Crystal record: CdHgP4 (F222)

CdHgP4 was modelled from CdAs2 (I4122) by replacing 50% of the Cd by Hg in an ordered pattern, then replacing As by P.

Method
We optimised the atoms and lattice with plane-wave r2SCAN in VASP, keeping the symmetry. We then ran the hybrid HSE06 (VASP) on the result. For comparison we relaxed it with PBEsol (VASP) and the machine-learned potential PET-OMAD-S.

Computing times, on virtual CPUs of a shared Intel Xeon server
Method | k-points | One run
r2SCAN (VASP) | 10×10×10 | not given
r2SCAN (GPAW) | 10×10×10 | 9.7 min on 8 CPUs
PBEsol (VASP) | 10×10×10 | not given
HSE06 (VASP) | 10×10×10 | not given
PET-OMAD-S | n/a | under 1 s on 1 CPU
One run is the wall time to compute the 6-atom cell from scratch, at fixed geometry with those k-points, plus any analysis of its bands, orbitals and charges, which differs between methods. HSE06 (VASP) takes its exact exchange from every second k-point along each axis.

Spin-orbit coupling is left out of the properties listed below, though the crystal holds Hg. The formation energy's elemental references include orthorhombic P.

Structure
The crystal is orthorhombic (F222). Its primitive cell in POSCAR format:
CdHgP4
1.0
7.7453 0.0024 0
3.8714 -3.8714 -2.2508
3.8738 3.8738 -2.2508
P Cd Hg
4 1 1
Direct
0.5456 0.6265 0.1265
0.1265 0.7013 0.5456
0.7013 0.1265 0.6265
0.6265 0.5456 0.7013
0 0 0
0.25 0.25 0.25

Properties
Property | Method and value
Band gap (eV) | r2SCAN gives 0.29, HSE06 gives 0.66, PBEsol gives 0.09
Formation energy (eV/atom) | r2SCAN gives −0.073, PBEsol gives −0.043, PET-OMAD-S gives −0.042
Volume per atom (Å³) | r2SCAN gives 22.50, PBEsol gives 21.79, PET-OMAD-S gives 21.84
Bulk modulus (GPa) | PET-OMAD-S gives 49

Stability
At 0 K, PET-OMAD-S finds no imaginary vibration in a supercell of 48 atoms.